Crystal record: GdNb2Fe10 (Immm)

The starting structure is that of SmMo2Fe10 (Immm), with Sm replaced by Gd, and Mo replaced by Nb.

VASP relaxed the atoms and the lattice in PBE+U, with PBE PAW potentials (Fe_pv, Nb_pv, Gd), a 520 eV cutoff, Gaussian smearing of 0.1 eV, U = 6 eV on Gd f and 6×6×6 k-points along the computed cell's own vectors. The spins are collinear and spin–orbit coupling is left out, so no moment has an orbital part. An atom's moment is the part within a sphere round it, so the atoms' moments needn't add up to the cell's. In a test, such moments on V to Ni lay typically 0.2 to 0.4 μB from measured ordered moments. In a test, a search of spin orders like the one below ended with antiparallel spins for three in four known antiferromagnets, and with parallel ones for seven in eight ferromagnets.

Computing times, on virtual CPUs of a shared server
Method | k-points | Work | Runs | Total CPU time
PBE+U (VASP) | 6×6×6 | 1 cell of 13 atoms, relaxed | 6 | 25 h
A total includes any relaxation, mostly from another method's geometry, and further runs for band edges, spin states, other properties or references, whose cells and meshes can differ.

The PBE+U formation energy is against the pure elements, each relaxed by the same method, and has no fitted corrections. In a test on known compounds, such values lay typically 0.05 eV per atom from measured enthalpies, and over 0.18 in one case of ten. It doesn't show whether the crystal is stable against other compounds.

Property | Method and value
Net spin moment of the 13-atom cell | PBE+U gives 11.36 μB
Formation energy | PBE+U gives −0.010 eV/atom
Volume | PBE+U gives 13.81 Å³ per atom

In PBE+U the state given has antiparallel spins that don't cancel, and no gap or one of under 0.1 eV. Its spins started with sizes of 3 μB on Fe and 7 μB on Gd. The crystal was first relaxed from a start with the spin of Gd opposed to those of the 3d metals, and two other patterns of signs were then tried at that geometry. The first state is the one given. The nearest other had antiparallel spins that don't cancel, with a net moment of 25.45 μB for this cell, and lay 21 meV per atom of Fe or Gd above it. An order that wasn't tried may lie lower. The relaxation kept the symmetry of the atoms and their starting spins. Any distortions of under 0.02 Å were then averaged out.

The crystal is orthorhombic (Immm). Its 13-atom cell in POSCAR format:
GdNb2Fe10
1.0
-2.3798 4.3206 4.3656
2.3798 -4.3206 4.3656
2.3798 4.3206 -4.3656
Fe Nb Gd
10 2 1
Direct
0 0 0.5
0 0.5 0
0.5 0.5 0.5
0.5 0 0
0.2198 0.5 0.7198
0.7802 0.5 0.2802
0.2244 0.7244 0.5
0.7756 0.2756 0.5
0.6431 0 0.6431
0.3569 0 0.3569
0.6491 0.6491 0
0.3509 0.3509 0
0 0 0

Spin moments in μB, in the same order of atoms:
PBE+U: 1.72 1.72 1.72 1.72 2.24 2.24 2.01 2.01 2.59 2.59 −0.56 −0.56 −7.04